Relaxed structures: TaRh7

One point defect at a time was put into TaRh7: Ta-on-Rh antisite (next to 12 Rh); O interstitial. The perfect cell has 32 atoms. Its lattice was held, and the atoms relaxed.

TaRh7 (Fm-3m), relaxed in r2SCAN+D3(BJ)-ATM:
{"group": "Fm-3m", "cell": {"a": 7.654}, "sites": [["Rh", "4b", 0, 0, 0.5], ["Rh", "24d", 0, 0.25, 0.25], ["Ta", "4a", 0, 0, 0]]}

A neutral Ta-on-Rh antisite (next to 12 Rh) in TaRh7 (Fm-3m), 32-atom cell, relaxed in r2SCAN:
{"group": "Pm-3m", "cell": {"a": 7.669}, "sites": [["Rh", "3d", 0, 0, 0.5], ["Rh", "12i", 0, 0.25, 0.25], ["Rh", "12j", 0.2489, 0.2489, 0.5], ["Ta", "1a", 0, 0, 0], ["Ta", "1b", 0.5, 0.5, 0.5], ["Ta", "3c", 0, 0.5, 0.5]]}

A neutral Ta-on-Rh antisite (next to 12 Rh) in TaRh7 (Fm-3m), 32-atom cell, relaxed in PBEsol:
{"group": "Pm-3m", "cell": {"a": 7.63}, "sites": [["Rh", "3d", 0, 0, 0.5], ["Rh", "12i", 0, 0.25, 0.25], ["Rh", "12j", 0.2487, 0.2487, 0.5], ["Ta", "1a", 0, 0, 0], ["Ta", "1b", 0.5, 0.5, 0.5], ["Ta", "3c", 0, 0.5, 0.5]]}

A neutral Ta-on-Rh antisite (next to 12 Rh) in TaRh7 (Fm-3m), 32-atom cell, relaxed in r2SCAN+D3(BJ)-ATM:
{"group": "Pm-3m", "cell": {"a": 7.654}, "sites": [["Rh", "3d", 0, 0, 0.5], ["Rh", "12i", 0, 0.25, 0.25], ["Rh", "12j", 0.2489, 0.2489, 0.5], ["Ta", "1a", 0, 0, 0], ["Ta", "1b", 0.5, 0.5, 0.5], ["Ta", "3c", 0, 0.5, 0.5]]}

A neutral O interstitial in TaRh7 (Fm-3m), 32-atom cell, relaxed in r2SCAN:
{"group": "R3m", "cell": {"a": 10.845, "c": 13.283}, "sites": [["O", "3a", 0, 0, 0.3771], ["Rh", "3a", 0, 0, 0.0039], ["Rh", "9b", 0.0836, 0.1672, 0.1703], ["Rh", "9b", 0.0844, 0.1688, 0.6718], ["Rh", "9b", 0.1667, 0.0833, 0.837], ["Rh", "9b", 0.1672, 0.3344, 0.3371], ["Rh", "9b", 0.1944, 0.0972, 0.331], ["Rh", "18c", 0, 0.2516, 0.5038], ["Rh", "18c", 0.0885, 0.4181, 0.671], ["Ta", "3a", 0, 0, 0.5222], ["Ta", "9b", 0.0014, 0.5007, 0.5021]]}

A neutral O interstitial in TaRh7 (Fm-3m), 32-atom cell, relaxed in PBEsol:
{"group": "R3m", "cell": {"a": 10.791, "c": 13.216}, "sites": [["O", "3a", 0, 0, 0.3757], ["Rh", "3a", 0, 0, 0.0042], ["Rh", "9b", 0.0836, 0.1672, 0.1704], ["Rh", "9b", 0.0844, 0.1687, 0.6718], ["Rh", "9b", 0.1666, 0.0833, 0.8371], ["Rh", "9b", 0.1671, 0.3342, 0.3371], ["Rh", "9b", 0.194, 0.097, 0.3315], ["Rh", "18c", 0.0001, 0.2515, 0.5039], ["Rh", "18c", 0.0882, 0.418, 0.6708], ["Ta", "3a", 0, 0, 0.5216], ["Ta", "9b", 0.0016, 0.5008, 0.5021]]}

A neutral O interstitial in TaRh7 (Fm-3m), 32-atom cell, relaxed in r2SCAN+D3(BJ)-ATM:
{"group": "R3m", "cell": {"a": 10.824, "c": 13.257}, "sites": [["O", "3a", 0, 0, 0.377], ["Rh", "3a", 0, 0, 0.0039], ["Rh", "9b", 0.0836, 0.1672, 0.1704], ["Rh", "9b", 0.0844, 0.1688, 0.6718], ["Rh", "9b", 0.1667, 0.0833, 0.8371], ["Rh", "9b", 0.1672, 0.3344, 0.3371], ["Rh", "9b", 0.1944, 0.0972, 0.331], ["Rh", "18c", 0, 0.2515, 0.5038], ["Rh", "18c", 0.0885, 0.4181, 0.6709], ["Ta", "3a", 0, 0, 0.5222], ["Ta", "9b", 0.0014, 0.5007, 0.502]]}
